Relaxed structures: AlAsO4

In AlAsO4, every As atom was replaced by P, Sb or Bi. Each began in the structure of AlAsO4, and the atoms and the lattice relaxed within its symmetry.

AlAsO4 (Cmmm), relaxed in PBEsol (VASP):
{"group": "Cmmm", "cell": {"a": 6.019, "b": 6.354, "c": 2.848}, "sites": [["Al", "2a", 0, 0, 0], ["As", "2c", 0, 0.5, 0.5], ["O", "4h", 0.1989, 0, 0.5], ["O", "4i", 0, 0.3089, 0]]}

AlAsO4 (Cmmm), relaxed in LDA (Quantum ESPRESSO):
{"group": "Cmmm", "cell": {"a": 5.991, "b": 6.296, "c": 2.84}, "sites": [["Al", "2a", 0, 0, 0], ["As", "2c", 0, 0.5, 0.5], ["O", "4h", 0.1981, 0, 0.5], ["O", "4i", 0, 0.3075, 0]]}

AlPO4 (Cmmm), relaxed in r2SCAN (VASP):
{"group": "Cmmm", "cell": {"a": 5.776, "b": 6.195, "c": 2.684}, "sites": [["Al", "2a", 0, 0, 0], ["O", "4h", 0.2124, 0, 0.5], ["O", "4i", 0, 0.3186, 0], ["P", "2c", 0, 0.5, 0.5]]}

AlPO4 (Cmmm), relaxed in PBEsol (VASP):
{"group": "Cmmm", "cell": {"a": 5.797, "b": 6.216, "c": 2.694}, "sites": [["Al", "2a", 0, 0, 0], ["O", "4h", 0.2119, 0, 0.5], ["O", "4i", 0, 0.3185, 0], ["P", "2c", 0, 0.5, 0.5]]}

AlSbO4 (Cmmm), relaxed in r2SCAN (VASP):
{"group": "Cmmm", "cell": {"a": 6.286, "b": 6.446, "c": 3.016}, "sites": [["Al", "2a", 0, 0, 0], ["O", "4h", 0.1892, 0, 0.5], ["O", "4i", 0, 0.2981, 0], ["Sb", "2c", 0, 0.5, 0.5]]}

AlSbO4 (Cmmm), relaxed in PBEsol (VASP):
{"group": "Cmmm", "cell": {"a": 6.301, "b": 6.471, "c": 3.03}, "sites": [["Al", "2a", 0, 0, 0], ["O", "4h", 0.1881, 0, 0.5], ["O", "4i", 0, 0.2977, 0], ["Sb", "2c", 0, 0.5, 0.5]]}

AlSbO4 (Cmmm), relaxed in LDA (Quantum ESPRESSO):
{"group": "Cmmm", "cell": {"a": 6.257, "b": 6.408, "c": 3.017}, "sites": [["Al", "2a", 0, 0, 0], ["O", "4h", 0.1879, 0, 0.5], ["O", "4i", 0, 0.2969, 0], ["Sb", "2c", 0, 0.5, 0.5]]}

AlSbO4 (Cmmm), held on the lattice of AlAsO4, relaxed in r2SCAN (VASP):
{"group": "Cmmm", "cell": {"a": 5.995, "b": 6.328, "c": 2.829}, "sites": [["Al", "2a", 0, 0, 0], ["O", "4h", 0.1882, 0, 0.5], ["O", "4i", 0, 0.2924, 0], ["Sb", "2c", 0, 0.5, 0.5]]}

AlSbO4 (Cmmm), held on the lattice of AlAsO4, relaxed in PBEsol (VASP):
{"group": "Cmmm", "cell": {"a": 6.019, "b": 6.354, "c": 2.848}, "sites": [["Al", "2a", 0, 0, 0], ["O", "4h", 0.1873, 0, 0.5], ["O", "4i", 0, 0.2921, 0], ["Sb", "2c", 0, 0.5, 0.5]]}
